Trigonal Ir4Sb3AsSe4 from first principles

This crystal was built from IrSbSe (P213) by replacing 25% of the Sb by As in an ordered pattern.

Our DFT code relaxed the cell in r2SCAN, with our DFT code's soft PAW datasets, plane waves to 500 eV, Gaussian smearing of 0.02 eV. That geometry also served for the hybrid HSE06 (VASP) and the hybrid DD-RSH-CAM (VASP). A copy was also relaxed with PBEsol (our DFT code).

Computing times, on virtual CPUs of a shared AMD EPYC server
Method | k-points | One run
r2SCAN (our DFT code) | 4×4×4 | 53 s on 1 CPU
PBEsol (our DFT code) | 4×4×4 | 32 s on 1 CPU
SCAN (VASP) | 4×4×4 | not given
HSE06 (VASP) | 2×2×2 | not given
DD-RSH-CAM (VASP) | 2×2×2 | not given
One run is the wall time to compute the 12-atom cell from scratch, at fixed geometry with those k-points, plus any analysis of its bands, orbitals and charges, which differs between methods. One run of DD-RSH-CAM (VASP) leaves out the run for its permittivity.

The DD-RSH-CAM k-mesh misses a band edge, which was reached by a step of 0.19 eV along the r2SCAN bands. Spin-orbit coupling is left out of the properties listed below, though the crystal holds Ir and Sb. DD-RSH-CAM is a range-separated dielectric-dependent hybrid on PBE, with full exact exchange at short range and a share 1/ε∞ at long range. Its range is here the published mean, and isn't fitted. By the cell's electronic permittivity in r2SCAN, 1/ε∞ is 6.3%.

data_Ir4Sb3AsSe4
_symmetry_space_group_name_H-M 'R3'
_symmetry_Int_Tables_number 146
_cell_length_a 8.682
_cell_length_b 8.682
_cell_length_c 10.796
_cell_angle_alpha 90
_cell_angle_beta 90
_cell_angle_gamma 120
loop_
_atom_site_label
_atom_site_fract_x
_atom_site_fract_y
_atom_site_fract_z
Se1 0 0 0.8643
Se2 0.0875 0.4167 0.0438
As1 0 0 0.6284
Sb1 0.2499 0.2516 0.1239
Ir1 0 0 0.2537
Ir2 0.007 0.4988 0.2501

Property | Method and value
Band gap (eV) | r2SCAN gives 1.16, HSE06 gives 1.63, PBEsol gives 0.90, DD-RSH-CAM gives 1.53
Formation energy (eV/atom) | r2SCAN gives −0.537, PBEsol gives −0.472
Volume per atom (Å³) | r2SCAN gives 19.58, PBEsol gives 19.17
Mean static permittivity | r2SCAN gives 20.3, PBEsol gives 23.8
Bulk modulus (GPa) | PBEsol gives 154
Harmonic-mean electron mass (m_e) | r2SCAN gives 0.357, PBEsol gives 0.341

In r2SCAN the gap is indirect; the conduction edge is mainly Ir d.

At 0 K, r2SCAN finds no imaginary vibration at the zone centre. Its r2SCAN energy of mixing from IrSbSe and IrAsSe in the P213 structure is +22 meV/atom.